Computed properties of Ti2Se3Te (R3m)

This crystal was built from Mo2Se3Te (R3m; itself made from MoSe2 by substitution) by replacing Mo by Ti.

How was it computed?
rVV10: plane-wave DFT, gave the structure
r2SCAN+rVV10: meta-GGA DFT, relaxed for itself

Computing times, on virtual CPUs of a shared AMD EPYC server
Method | k-points | One run
rVV10 | 12×12×12 | 2.3 min on 1 CPU
r2SCAN+rVV10 | 12×12×12 | 1.8 min on 1 CPU
HISS | 7×7×7 | 66 s on 6 CPUs
HSE06 | 11×11×11 | 89 s on 16 CPUs
PBEsol+DMFT (w2dynamics) | 10×10×10 | not given
One run is the wall time to compute the 6-atom cell from scratch, at fixed geometry with those k-points, plus any analysis of its bands, orbitals and charges, which differs between methods. DMFT's k-points and times are for primitive cells, which can have fewer atoms, and one run covers its bands and all the iterations of its loop.

The density of states is a broadened average over interpolated bands, and can be 20% or more from the value at the Fermi level itself. The geometry comes from the rVV10 functional, which tends to make lattice constants too large, by up to about 3%.

Where are the atoms?
data_Ti2Se3Te
_symmetry_space_group_name_H-M 'R3m'
_symmetry_Int_Tables_number 160
_cell_length_a 3.594
_cell_length_b 3.594
_cell_length_c 38.751
_cell_angle_alpha 90
_cell_angle_beta 90
_cell_angle_gamma 120
loop_
_atom_site_label
_atom_site_fract_x
_atom_site_fract_y
_atom_site_fract_z
Se1 0 0 0.7888
Se2 0 0 0.2939
Se3 0 0 0.3768
Ti1 0 0 0.6685
Ti2 0 0 0.1608
Te1 0 0 0.8775

What does the calculation predict?
Property | Method and value
Formation energy (eV/atom) | rVV10 gives −0.856, r2SCAN+rVV10 gives −1.064
Volume per atom (Å³) | rVV10 gives 24.08, r2SCAN+rVV10 gives 23.58
Bulk modulus (GPa) | r2SCAN+rVV10 gives 36
Density of states at E_F (states/eV per atom) | rVV10 gives 0.63
Shear modulus (GPa) | r2SCAN+rVV10 gives 19

It has no band gap in rVV10, and the states at the Fermi level are mainly Ti d. Dynamical mean-field theory (PBEsol+DMFT in w2dynamics; U = 3.7 eV and J = 0.57 eV on Ti d; a static U of 3 eV on Se p and 2 eV on Te p) describes the paramagnet at 600 K. Such results depend on U and J, and some true Mott insulators stay metals. The paramagnet is a semimetal, or has a gap too narrow to survive at this temperature. It has no large unscreened d moment.